Computed properties of MgZnTh2N4 (Pmm2)

MgZnTh2N4 was modelled from MgThN2 (Pmmn) by replacing 50% of the Mg by Zn in an ordered pattern.

Our DFT code relaxed the cell in HSE06, with our DFT code's soft PAW datasets, plane waves to 420 eV, Gaussian smearing of 0.02 eV. A copy was also relaxed with r2SCAN (our DFT code) and rVV10+SOC (our DFT code).

Computing times, on virtual CPUs of a shared AMD EPYC server
Method | k-points | One run
HSE06 (our DFT code) | 7×6×4 | 1.7 min on 2 CPUs
HSE06 (VASP) | 4×4×2 | not given
r2SCAN (our DFT code) | 7×6×4 | 74 s on 1 CPU
rVV10+SOC (our DFT code) | 7×6×4 | 83 s on 1 CPU
revTPSS (VASP) | 7×6×4 | not given
TASK (VASP) | 7×6×4 | not given
RS-DDH (VASP) | 4×4×2 | not given
One run is the wall time to compute the 8-atom cell from scratch, at fixed geometry with those k-points, plus any analysis of its bands, orbitals and charges, which differs between methods. One run of RS-DDH (VASP) leaves out the run for its permittivity. Semilocal runs correct the energies, forces and stresses of HSE06 (VASP) for a coarse k-mesh, and a single run's time leaves them out.

The crystal is orthorhombic (Pmm2). Its primitive cell in extended XYZ format, in Å:
8
Lattice="3.6786 0 0 0 4.2299 0 0 0 8.0386" pbc="T T T"
N 0 2.115 0.895
N 1.839 0 7.125
N 0 2.115 4.347
N 1.839 0 3.719
Zn 0 0 0.31
Mg 1.839 2.115 7.705
Th 0 0 5.213
Th 1.839 2.115 2.841

Th has 6 N at 2.29 to 2.68 Å; Mg has 4 N at 2.19 to 2.21 Å; Zn has 4 N at 2.19 to 2.21 Å.

Property | Method and value
Band gap (eV) | HSE06 gives 1.52, r2SCAN gives 0.95, rVV10+SOC gives 0.43
Formation energy (eV/atom) | HSE06 gives −1.104, r2SCAN gives −1.233, rVV10+SOC gives −1.140
Volume per atom (Å³) | HSE06 gives 15.64, r2SCAN gives 15.72, rVV10+SOC gives 16.12
Bulk modulus (GPa) | rVV10+SOC gives 102
Harmonic-mean electron mass (m_e) | r2SCAN gives 0.296, rVV10+SOC gives 0.259
Harmonic-mean hole mass (m_e) | r2SCAN gives 1.44, rVV10+SOC gives 1.43

In HSE06 the gap is direct; the valence edge is mainly N p.

At 0 K, PBEsol in the program VASP finds no imaginary vibration at the zone centre. Its HSE06 energy of mixing from MgThN2 and ZnThN2 in the Pmmn structure is −9 meV/atom.